Monoclinic RhNi2Cu5 from first principles

The starting structure is a calculated one from the Alexandria database (agm005946551).

How was it computed?
r2SCAN: meta-GGA DFT (VASP), gave the structure
PBEsol: plane-wave DFT (VASP), relaxed for itself
MACE-MPA-0: machine-learned potential, relaxed for itself
WC: plane-wave DFT with the Wu-Cohen GGA (GPAW), at the r2SCAN geometry

Computing times, on virtual CPUs of a shared Intel Xeon server
Method | k-points | One run
r2SCAN (VASP) | 11×11×6 | not given
PBEsol (VASP) | 11×11×6 | not given
WC (GPAW) | 11×11×6 | 5.4 min on 8 CPUs
MGGAC (VASP) | 11×11×6 | not given
SCAN (VASP) | 11×11×6 | not given
MACE-MPA-0 | n/a | under 1 s on 1 CPU
PBEsol+DMFT (w2dynamics) | 10×10×10 | not given
One run is the wall time to compute the 8-atom cell from scratch, at fixed geometry with those k-points, plus any analysis of its bands, orbitals and charges, which differs between methods. DMFT's k-points and times are for primitive cells, which can have fewer atoms, and one run covers its bands and all the iterations of its loop.

The properties listed below are for a state with no moment on Ni. Optical values are for the mean permittivity over polarisations, from direct transitions, broadened by 0.1 eV or more, and lack excitons, local fields and phonons. They have a k-mesh of their own (16×16×10), which can leave them a few per cent off. Free electrons have Gaussian fillings of 0.2 eV here, and an assumed damping of 0.1 eV. In tests on known metals, the reflectance of orange or red light was typically 5 points off, but up to 30 in coloured ones such as copper and gold. In tests on known crystals, the index and extinction at 193 nm were typically 0.1 off, and at times 0.6. The density of states is a broadened average over interpolated bands, and can be 20% or more from the value at the Fermi level itself.

Where are the atoms?
The crystal is monoclinic (C2/m). Its primitive cell in POSCAR format:
RhNi2Cu5
1.0
4.045 -1.783 0.0093
4.045 1.783 0.0093
-3.1711 0 6.3977
Ni Cu Rh
2 5 1
Direct
0.4996 0.4996 0.7482
0.5004 0.5004 0.2518
0 0 0.5
0.246 0.246 0.8684
0.754 0.754 0.1316
0.2537 0.2537 0.3805
0.7463 0.7463 0.6195
0 0 0

What is known of its stability?
At 0 K, MACE-MPA-0 finds no imaginary vibration in a supercell of 32 atoms. In r2SCAN it is unstable against its elements.

What does the calculation predict?
Property | Method and value
Formation energy (eV/atom) | r2SCAN gives 0.063, PBEsol gives 0.054, MACE-MPA-0 gives 0.038
Volume per atom (Å³) | r2SCAN gives 11.55, PBEsol gives 11.41, MACE-MPA-0 gives 12.05
Reflectance at 589 nm (%) | r2SCAN gives 64.1, PBEsol gives 64.6
Refractive index at 589 nm | r2SCAN gives 2.44, PBEsol gives 2.44
Extinction coefficient at 193 nm | r2SCAN gives 1.82, PBEsol gives 1.87
Bulk modulus (GPa) | MACE-MPA-0 gives 154
Density of states at E_F (states/eV per atom) | r2SCAN gives 1.00, PBEsol gives 1.11, WC gives 1.12

It has no band gap in r2SCAN, and the states at the Fermi level are mainly Ni d, Rh d and Cu d. Dynamical mean-field theory (PBEsol+DMFT in w2dynamics; U = 8.5 eV and J = 0.93 eV on Ni d; U = 4.5 eV and J = 0.67 eV on Rh d) describes the paramagnet at 600 K. Such results depend on U and J. The paramagnet is a Fermi liquid. It has a mass enhancement of 1.6 and no large unscreened d moment.